Relaxed structures: Zr2Pd3NiAl2

Films of Zr2Pd3NiAl2 with (11-20) faces were cut to different thicknesses. Each has the bulk's composition, and bare surfaces. The in-plane lattice was held at the bulk's, and all atoms relaxed.

Zr2Pd3NiAl2 (P3m1), relaxed in r2SCAN:
{"group": "P3m1", "cell": {"a": 4.231, "c": 8.492}, "sites": [["Al", "1c", "2/3", "1/3", 0.2562], ["Al", "1c", "2/3", "1/3", 0.7402], ["Ni", "1a", 0, 0, 0.3253], ["Pd", "1a", 0, 0, 0.6512], ["Pd", "1b", "1/3", "2/3", 0.1609], ["Pd", "1b", "1/3", "2/3", 0.8283], ["Zr", "1a", 0, 0, 0.001], ["Zr", "1b", "1/3", "2/3", 0.4843]]}

Zr2Pd3NiAl2 (P3m1), relaxed in PBEsol:
{"group": "P3m1", "cell": {"a": 4.218, "c": 8.389}, "sites": [["Al", "1c", "2/3", "1/3", 0.2558], ["Al", "1c", "2/3", "1/3", 0.7404], ["Ni", "1a", 0, 0, 0.3255], ["Pd", "1a", 0, 0, 0.651], ["Pd", "1b", "1/3", "2/3", 0.1608], ["Pd", "1b", "1/3", "2/3", 0.8282], ["Zr", "1a", 0, 0, 0.0004], ["Zr", "1b", "1/3", "2/3", 0.4852]]}

Zr2Pd3NiAl2 (P3m1), relaxed in r2SCAN+rVV10:
{"group": "P3m1", "cell": {"a": 4.22, "c": 8.462}, "sites": [["Al", "1c", "2/3", "1/3", 0.2562], ["Al", "1c", "2/3", "1/3", 0.7403], ["Ni", "1a", 0, 0, 0.3254], ["Pd", "1a", 0, 0, 0.6511], ["Pd", "1b", "1/3", "2/3", 0.1607], ["Pd", "1b", "1/3", "2/3", 0.8283], ["Zr", "1a", 0, 0, 0.0008], ["Zr", "1b", "1/3", "2/3", 0.4845]]}

The (11-20) surface of Zr2Pd3NiAl2 (P3m1), 4.2 Å film, relaxed in r2SCAN:
16
Lattice="8.4916 0 0 0 7.3286 0 0 0 15.1092" pbc="T T F"
Pd 7.134 1.2 6.362
Pd 1.469 1.271 6.418
Pd 2.951 3.743 6.41
Al 6.414 5.973 6.498
Al 2.154 6.163 6.625
Ni 5.736 3.566 6.695
Zr 4.365 1.216 6.785
Zr 8.437 3.74 6.767
Zr 8.437 0.075 8.342
Zr 4.365 4.88 8.324
Ni 5.736 7.23 8.414
Al 2.154 2.499 8.485
Al 6.414 2.309 8.611
Pd 2.951 0.078 8.7
Pd 1.469 4.935 8.691
Pd 7.134 4.865 8.747

The (11-20) surface of Zr2Pd3NiAl2 (P3m1), 4.2 Å film, relaxed in PBEsol:
16
Lattice="8.3891 0 0 0 7.3064 0 0 0 15.1092" pbc="T T F"
Pd 7.043 1.208 6.391
Pd 1.453 1.273 6.442
Pd 2.918 3.712 6.431
Al 6.328 5.971 6.492
Al 2.138 6.139 6.586
Ni 5.658 3.563 6.683
Zr 4.303 1.22 6.769
Zr 8.352 3.705 6.766
Zr 8.352 0.052 8.343
Zr 4.303 4.873 8.341
Ni 5.658 7.216 8.426
Al 2.138 2.485 8.523
Al 6.328 2.318 8.617
Pd 2.918 0.059 8.678
Pd 1.453 4.927 8.668
Pd 7.043 4.861 8.718

The (11-20) surface of Zr2Pd3NiAl2 (P3m1), 4.2 Å film, relaxed in r2SCAN+rVV10:
16
Lattice="8.4618 0 0 0 7.31 0 0 0 15.1092" pbc="T T F"
Pd 7.109 1.197 6.368
Pd 1.465 1.273 6.427
Pd 2.942 3.731 6.417
Al 6.387 5.958 6.493
Al 2.147 6.149 6.609
Ni 5.714 3.556 6.696
Zr 4.347 1.213 6.776
Zr 8.413 3.726 6.763
Zr 8.413 0.071 8.346
Zr 4.347 4.868 8.333
Ni 5.714 7.211 8.413
Al 2.147 2.494 8.501
Al 6.387 2.303 8.616
Pd 2.942 0.076 8.693
Pd 1.465 4.928 8.683
Pd 7.109 4.853 8.741

The (11-20) surface of Zr2Pd3NiAl2 (P3m1), 6.3 Å film, relaxed in r2SCAN:
24
Lattice="8.4916 0 0 0 7.3286 0 0 0 17.2185" pbc="T T F"
Pd 1.463 1.216 6.546
Pd 2.955 3.697 6.528
Al 2.206 6.114 6.457
Al 6.294 6.077 6.486
Pd 7.142 1.205 6.558
Zr 8.458 3.71 6.554
Ni 5.749 3.654 6.654
Zr 4.395 1.29 6.752
Zr 0.002 0.014 8.609
Al 2.126 2.45 8.609
Al 6.42 2.42 8.609
Zr 4.38 4.78 8.609
Pd 1.43 4.905 8.609
Pd 7.156 4.912 8.609
Pd 2.947 7.263 8.609
Ni 5.703 7.271 8.609
Zr 4.395 1.29 10.467
Ni 5.749 3.654 10.564
Pd 1.463 1.216 10.673
Pd 7.142 1.205 10.66
Pd 2.955 3.697 10.691
Zr 8.458 3.71 10.664
Al 6.294 6.077 10.733
Al 2.206 6.114 10.762

The (11-20) surface of Zr2Pd3NiAl2 (P3m1), 6.3 Å film, relaxed in PBEsol:
24
Lattice="8.3891 0 0 0 7.3064 0 0 0 17.2185" pbc="T T F"
Al 2.19 6.096 6.445
Pd 1.449 1.219 6.546
Pd 2.926 3.677 6.538
Al 6.212 6.061 6.485
Pd 7.054 1.203 6.561
Zr 8.37 3.685 6.581
Zr 4.329 1.276 6.737
Ni 5.668 3.636 6.663
Zr 0.006 0.013 8.609
Al 2.1 2.445 8.609
Al 6.344 2.41 8.609
Zr 4.316 4.792 8.609
Pd 1.422 4.899 8.609
Pd 7.065 4.9 8.609
Pd 2.91 7.255 8.609
Ni 5.633 7.256 8.609
Zr 4.329 1.276 10.482
Ni 5.668 3.636 10.556
Zr 8.37 3.685 10.637
Pd 1.449 1.219 10.673
Pd 7.054 1.203 10.658
Pd 2.926 3.677 10.68
Al 6.212 6.061 10.733
Al 2.19 6.096 10.773

The (11-20) surface of Zr2Pd3NiAl2 (P3m1), 6.3 Å film, relaxed in r2SCAN+rVV10:
24
Lattice="8.4618 0 0 0 7.31 0 0 0 17.2185" pbc="T T F"
Al 2.203 6.1 6.449
Pd 1.458 1.217 6.548
Pd 2.952 3.686 6.534
Al 6.269 6.06 6.482
Pd 7.118 1.203 6.562
Zr 8.432 3.702 6.555
Zr 4.375 1.273 6.731
Ni 5.722 3.641 6.658
Zr 0.004 0.015 8.609
Al 2.124 2.446 8.609
Al 6.388 2.412 8.609
Zr 4.361 4.78 8.609
Pd 1.427 4.895 8.609
Pd 7.129 4.9 8.609
Pd 2.936 7.251 8.609
Ni 5.681 7.255 8.609
Zr 4.375 1.273 10.487
Ni 5.722 3.641 10.561
Pd 1.458 1.217 10.67
Pd 7.118 1.203 10.656
Pd 2.952 3.686 10.684
Zr 8.432 3.702 10.663
Al 6.269 6.06 10.737
Al 2.203 6.1 10.77

The (11-20) surface of Zr2Pd3NiAl2 (P3m1), 8.4 Å film, relaxed in r2SCAN:
32
Lattice="8.4916 0 0 0 7.3286 0 0 0 19.3277" pbc="T T F"
Pd 1.463 1.233 6.486
Pd 7.124 1.221 6.507
Pd 2.996 3.715 6.5
Al 2.167 6.115 6.481
Al 6.341 6.054 6.539
Zr 8.465 3.738 6.598
Zr 4.381 1.218 6.698
Ni 5.729 3.646 6.673
Zr 0.015 0.025 8.488
Al 2.187 2.451 8.541
Al 6.339 2.427 8.607
Zr 4.364 4.845 8.562
Pd 1.443 4.889 8.643
Pd 2.957 7.309 8.636
Ni 5.715 7.309 8.605
Pd 7.142 4.876 8.687
Pd 7.142 1.212 10.641
Pd 1.443 1.225 10.685
Pd 2.957 3.645 10.692
Ni 5.715 3.645 10.723
Al 6.339 6.091 10.721
Zr 4.364 1.18 10.765
Zr 0.015 3.689 10.84
Al 2.187 6.116 10.787
Zr 4.381 4.882 12.63
Zr 8.465 0.074 12.729
Ni 5.729 7.311 12.655
Pd 2.996 0.051 12.828
Al 6.341 2.39 12.789
Al 2.167 2.45 12.847
Pd 1.463 4.898 12.841
Pd 7.124 4.885 12.82

The (11-20) surface of Zr2Pd3NiAl2 (P3m1), 8.4 Å film, relaxed in PBEsol:
32
Lattice="8.3891 0 0 0 7.3064 0 0 0 19.3277" pbc="T T F"
Pd 1.45 1.229 6.495
Pd 7.036 1.218 6.522
Pd 2.949 3.694 6.509
Al 6.255 6.045 6.539
Al 2.157 6.097 6.482
Zr 8.375 3.702 6.613
Zr 4.318 1.227 6.697
Ni 5.655 3.634 6.678
Zr 0.016 0.024 8.5
Al 2.154 2.442 8.551
Al 6.271 2.419 8.615
Zr 4.306 4.834 8.565
Pd 1.43 4.878 8.642
Pd 2.924 7.289 8.64
Ni 5.645 7.29 8.614
Pd 7.056 4.863 8.678
Pd 7.056 1.21 10.65
Pd 1.43 1.225 10.686
Pd 2.924 3.635 10.688
Ni 5.645 3.637 10.714
Al 6.271 6.073 10.713
Zr 4.306 1.181 10.763
Zr 0.016 3.677 10.827
Al 2.154 6.096 10.776
Zr 4.318 4.88 12.631
Zr 8.375 0.048 12.715
Ni 5.655 7.287 12.65
Pd 2.949 0.041 12.819
Al 2.157 2.444 12.846
Al 6.255 2.392 12.789
Pd 1.45 4.882 12.833
Pd 7.036 4.872 12.806

The (11-20) surface of Zr2Pd3NiAl2 (P3m1), 8.4 Å film, relaxed in r2SCAN+rVV10:
32
Lattice="8.4618 0 0 0 7.31 0 0 0 19.3277" pbc="T T F"
Pd 1.458 1.231 6.493
Pd 7.101 1.217 6.515
Pd 2.986 3.705 6.507
Al 6.314 6.039 6.536
Al 2.164 6.1 6.476
Zr 8.439 3.726 6.597
Zr 4.363 1.216 6.696
Ni 5.707 3.636 6.677
Zr 0.015 0.024 8.496
Al 2.177 2.445 8.546
Al 6.319 2.42 8.61
Zr 4.348 4.833 8.569
Pd 1.439 4.878 8.642
Pd 2.946 7.291 8.637
Ni 5.695 7.29 8.607
Pd 7.117 4.865 8.685
Pd 7.117 1.21 10.643
Pd 1.439 1.223 10.686
Pd 2.946 3.636 10.691
Ni 5.695 3.635 10.721
Al 6.319 6.075 10.717
Zr 4.348 1.178 10.759
Zr 0.015 3.679 10.832
Al 2.177 6.1 10.782
Zr 4.363 4.871 12.632
Zr 8.439 0.071 12.731
Ni 5.707 7.291 12.651
Pd 2.986 0.05 12.821
Al 6.314 2.384 12.792
Pd 1.458 4.886 12.835
Pd 7.101 4.872 12.813
Al 2.164 2.445 12.852

The (11-20) surface of Zr2Pd3NiAl2 (P3m1), 10.5 Å film, relaxed in r2SCAN:
40
Lattice="8.4916 0 0 0 7.3286 0 0 0 21.437" pbc="T T F"
Pd 1.462 1.222 6.502
Pd 7.128 1.215 6.54
Pd 2.974 3.713 6.497
Al 2.195 6.123 6.469
Al 6.321 6.067 6.524
Zr 8.454 3.713 6.591
Zr 4.389 1.25 6.716
Ni 5.731 3.65 6.678
Zr 0.006 0.027 8.526
Al 2.169 2.448 8.563
Al 6.356 2.425 8.64
Zr 4.371 4.825 8.553
Pd 1.449 4.896 8.609
Pd 2.956 7.309 8.619
Ni 5.715 7.306 8.623
Pd 7.141 4.898 8.66
Pd 1.46 1.217 10.718
Pd 7.133 1.196 10.718
Zr 4.376 1.258 10.718
Zr 0.009 3.642 10.718
Pd 2.959 3.656 10.718
Ni 5.735 3.669 10.718
Al 2.222 6.099 10.718
Al 6.293 6.11 10.718
Al 6.356 2.425 12.797
Pd 1.449 4.896 12.828
Pd 7.141 4.898 12.777
Pd 2.956 7.309 12.818
Ni 5.715 7.306 12.814
Zr 0.006 0.027 12.911
Al 2.169 2.448 12.874
Zr 4.371 4.825 12.884
Zr 4.389 1.25 14.721
Ni 5.731 3.65 14.759
Zr 8.454 3.713 14.846
Pd 1.462 1.222 14.935
Pd 7.128 1.215 14.897
Pd 2.974 3.713 14.94
Al 6.321 6.067 14.913
Al 2.195 6.123 14.968

The (11-20) surface of Zr2Pd3NiAl2 (P3m1), 10.5 Å film, relaxed in PBEsol:
40
Lattice="8.3891 0 0 0 7.3064 0 0 0 21.437" pbc="T T F"
Pd 1.449 1.224 6.513
Pd 2.934 3.693 6.509
Al 2.176 6.104 6.468
Al 6.24 6.054 6.528
Pd 7.04 1.213 6.552
Zr 8.363 3.683 6.61
Zr 4.324 1.252 6.713
Ni 5.657 3.634 6.686
Zr 0.009 0.023 8.535
Al 2.142 2.441 8.577
Al 6.286 2.417 8.648
Zr 4.311 4.818 8.561
Pd 1.436 4.885 8.612
Pd 2.922 7.289 8.624
Ni 5.645 7.285 8.631
Pd 7.054 4.883 8.659
Pd 1.445 1.212 10.718
Zr 4.316 1.25 10.718
Pd 7.05 1.191 10.718
Zr 0.012 3.638 10.718
Pd 2.926 3.648 10.718
Ni 5.664 3.659 10.718
Al 2.193 6.082 10.718
Al 6.218 6.09 10.718
Al 6.286 2.417 12.789
Pd 1.436 4.885 12.825
Pd 7.054 4.883 12.778
Pd 2.922 7.289 12.813
Ni 5.645 7.285 12.806
Zr 0.009 0.023 12.902
Al 2.142 2.441 12.86
Zr 4.311 4.818 12.876
Zr 4.324 1.252 14.724
Ni 5.657 3.634 14.751
Zr 8.363 3.683 14.827
Pd 1.449 1.224 14.924
Pd 7.04 1.213 14.885
Pd 2.934 3.693 14.928
Al 6.24 6.054 14.909
Al 2.176 6.104 14.969

The (11-20) surface of Zr2Pd3NiAl2 (P3m1), 10.5 Å film, relaxed in r2SCAN+rVV10:
40
Lattice="8.4618 0 0 0 7.31 0 0 0 21.437" pbc="T T F"
Pd 1.457 1.222 6.51
Pd 7.105 1.21 6.548
Pd 2.966 3.703 6.505
Al 2.19 6.108 6.466
Al 6.294 6.05 6.524
Zr 8.427 3.702 6.593
Zr 4.371 1.246 6.714
Ni 5.709 3.638 6.683
Zr 0.007 0.026 8.535
Al 2.162 2.442 8.569
Al 6.334 2.419 8.645
Zr 4.355 4.815 8.562
Pd 1.445 4.885 8.611
Pd 2.945 7.291 8.623
Ni 5.695 7.287 8.627
Pd 7.117 4.885 8.661
Pd 1.454 1.213 10.718
Pd 7.109 1.193 10.718
Zr 4.358 1.252 10.718
Zr 0.01 3.635 10.718
Pd 2.948 3.647 10.718
Ni 5.714 3.659 10.718
Al 2.21 6.084 10.718
Al 6.273 6.094 10.718
Al 6.334 2.419 12.792
Pd 1.445 4.885 12.826
Pd 7.117 4.885 12.776
Pd 2.945 7.291 12.814
Ni 5.695 7.287 12.81
Zr 0.007 0.026 12.902
Al 2.162 2.442 12.868
Zr 4.355 4.815 12.875
Zr 4.371 1.246 14.723
Ni 5.709 3.638 14.754
Zr 8.427 3.702 14.844
Pd 1.457 1.222 14.927
Pd 7.105 1.21 14.889
Pd 2.966 3.703 14.932
Al 6.294 6.05 14.913
Al 2.19 6.108 14.971
